Relaxed structures: LiHfIrSn

In LiHfIrSn, every Hf atom was replaced by Ti or Zr. Each began in the structure of LiHfIrSn, and the atoms and the lattice relaxed within its symmetry.

LiHfIrSn (F-43m), relaxed in AM05 (VASP):
{"group": "F-43m", "cell": {"a": 6.382}, "sites": [["Hf", "4c", 0.25, 0.25, 0.25], ["Ir", "4b", 0, 0, 0.5], ["Li", "4a", 0, 0, 0], ["Sn", "4d", 0.25, 0.25, 0.75]]}

LiHfIrSn (F-43m), relaxed in mBEEF (VASP):
{"group": "F-43m", "cell": {"a": 6.358}, "sites": [["Hf", "4c", 0.25, 0.25, 0.25], ["Ir", "4b", 0, 0, 0.5], ["Li", "4a", 0, 0, 0], ["Sn", "4d", 0.25, 0.25, 0.75]]}

LiHfIrSn (F-43m), relaxed in r2SCAN+D3(BJ) (our DFT code):
{"group": "F-43m", "cell": {"a": 6.394}, "sites": [["Hf", "4c", 0.25, 0.25, 0.25], ["Ir", "4b", 0, 0, 0.5], ["Li", "4a", 0, 0, 0], ["Sn", "4d", 0.25, 0.25, 0.75]]}

LiTiIrSn (F-43m), relaxed in r2SCAN (our DFT code):
{"group": "F-43m", "cell": {"a": 6.275}, "sites": [["Ir", "4b", 0, 0, 0.5], ["Li", "4a", 0, 0, 0], ["Sn", "4d", 0.25, 0.25, 0.75], ["Ti", "4c", 0.25, 0.25, 0.25]]}

LiTiIrSn (F-43m), relaxed in AM05 (VASP):
{"group": "F-43m", "cell": {"a": 6.238}, "sites": [["Ir", "4b", 0, 0, 0.5], ["Li", "4a", 0, 0, 0], ["Sn", "4d", 0.25, 0.25, 0.75], ["Ti", "4c", 0.25, 0.25, 0.25]]}

LiTiIrSn (F-43m), relaxed in mBEEF (VASP):
{"group": "F-43m", "cell": {"a": 6.225}, "sites": [["Ir", "4b", 0, 0, 0.5], ["Li", "4a", 0, 0, 0], ["Sn", "4d", 0.25, 0.25, 0.75], ["Ti", "4c", 0.25, 0.25, 0.25]]}

LiTiIrSn (F-43m), relaxed in LDA (SIESTA):
{"group": "F-43m", "cell": {"a": 6.206}, "sites": [["Ir", "4b", 0, 0, 0.5], ["Li", "4a", 0, 0, 0], ["Sn", "4d", 0.25, 0.25, 0.75], ["Ti", "4c", 0.25, 0.25, 0.25]]}

LiZrIrSn (F-43m), relaxed in AM05 (VASP):
{"group": "F-43m", "cell": {"a": 6.414}, "sites": [["Ir", "4b", 0, 0, 0.5], ["Li", "4a", 0, 0, 0], ["Sn", "4d", 0.25, 0.25, 0.75], ["Zr", "4c", 0.25, 0.25, 0.25]]}

LiZrIrSn (F-43m), relaxed in mBEEF (VASP):
{"group": "F-43m", "cell": {"a": 6.405}, "sites": [["Ir", "4b", 0, 0, 0.5], ["Li", "4a", 0, 0, 0], ["Sn", "4d", 0.25, 0.25, 0.75], ["Zr", "4c", 0.25, 0.25, 0.25]]}

LiZrIrSn (F-43m), relaxed in r2SCAN+D3(BJ) (our DFT code):
{"group": "F-43m", "cell": {"a": 6.425}, "sites": [["Ir", "4b", 0, 0, 0.5], ["Li", "4a", 0, 0, 0], ["Sn", "4d", 0.25, 0.25, 0.75], ["Zr", "4c", 0.25, 0.25, 0.25]]}

LiTiIrSn (F-43m), held on the lattice of LiHfIrSn, relaxed in r2SCAN (our DFT code):
{"group": "F-43m", "cell": {"a": 6.425}, "sites": [["Ir", "4b", 0, 0, 0.5], ["Li", "4a", 0, 0, 0], ["Sn", "4d", 0.25, 0.25, 0.75], ["Ti", "4c", 0.25, 0.25, 0.25]]}

LiTiIrSn (F-43m), held on the lattice of LiHfIrSn, relaxed in AM05 (VASP):
{"group": "F-43m", "cell": {"a": 6.382}, "sites": [["Ir", "4b", 0, 0, 0.5], ["Li", "4a", 0, 0, 0], ["Sn", "4d", 0.25, 0.25, 0.75], ["Ti", "4c", 0.25, 0.25, 0.25]]}

LiTiIrSn (F-43m), held on the lattice of LiHfIrSn, relaxed in mBEEF (VASP):
{"group": "F-43m", "cell": {"a": 6.358}, "sites": [["Ir", "4b", 0, 0, 0.5], ["Li", "4a", 0, 0, 0], ["Sn", "4d", 0.25, 0.25, 0.75], ["Ti", "4c", 0.25, 0.25, 0.25]]}

LiTiIrSn (F-43m), held on the lattice of LiHfIrSn, relaxed in LDA (SIESTA):
{"group": "F-43m", "cell": {"a": 6.343}, "sites": [["Ir", "4b", 0, 0, 0.5], ["Li", "4a", 0, 0, 0], ["Sn", "4d", 0.25, 0.25, 0.75], ["Ti", "4c", 0.25, 0.25, 0.25]]}
